Computed properties of Ag2Sc2Te3Se (Pc)

Ag2Sc2Te3Se was derived from AgInSe2 (Pna21) by replacing 75% of the Se by Te in an ordered pattern, then replacing In by Sc.

HSE06: hybrid DFT (VASP), gave the structure
r2SCAN: meta-GGA DFT (VASP), relaxed for itself
PET-OMAD-S: machine-learned potential, relaxed for itself

Computing times, on virtual CPUs of a shared Intel Xeon server
Method | k-points | One run
HSE06 (VASP) | 2×2×2 | 9 min on 16 CPUs
r2SCAN (VASP) | 3×3×4 | 4.4 min on 4 CPUs
v2-sregTM (VASP) | 3×3×4 | 7 min on 2 CPUs
r2SCAN0 (VASP) | 2×2×2 | 5.7 min on 16 CPUs
PET-OMAD-S | n/a | under 1 s on 1 CPU
One run is the wall time to compute the 16-atom cell from scratch, at fixed geometry with those k-points, plus any analysis of its bands, orbitals and charges, which differs between methods. Semilocal runs correct the energies, forces and stresses of HSE06 (VASP) for a coarse k-mesh, and a single run's time leaves them out.

Spin-orbit coupling is left out of the properties listed below, though the crystal holds Te. The HSE06 k-mesh is coarse, which can put its gap about 0.05 eV off.

data_Ag2Sc2Te3Se
_symmetry_space_group_name_H-M 'Pc'
_symmetry_Int_Tables_number 7
_cell_length_a 7.392
_cell_length_b 7.84
_cell_length_c 11.615
_cell_angle_alpha 90
_cell_angle_beta 129.09
_cell_angle_gamma 90
loop_
_atom_site_label
_atom_site_fract_x
_atom_site_fract_y
_atom_site_fract_z
Se1 0.741 0.1817 0.8778
Te1 0.4935 0.3202 0.1278
Te2 0.2522 0.1606 0.375
Te3 0.0018 0.6645 0.125
Ag1 0.8749 0.1397 0.3782
Ag2 0.6253 0.6584 0.1292
Sc1 0.3898 0.1715 0.8745
Sc2 0.0999 0.3229 0.1126

Property | HSE06 | r2SCAN | PET-OMAD-S
Band gap (eV) | 2.41 | 1.80 | n/a
Formation energy (eV/atom) | −0.925 | −0.883 | −0.672
Volume per atom (Å³) | 32.65 | 32.39 | 30.97
Bulk modulus (GPa) | n/a | n/a | 34
Harmonic-mean electron mass (m_e) | n/a | 1.099 | n/a
Harmonic-mean hole mass (m_e) | n/a | 1.23 | n/a

In HSE06 the gap is indirect. r2SCAN0 typically makes a semiconductor's gap 0.7 eV too wide. The hybrid r2SCAN0 in the program VASP disagrees on the band gap, giving 3.25 eV.

At 0 K, PET-OMAD-S finds no imaginary vibration at the zone centre.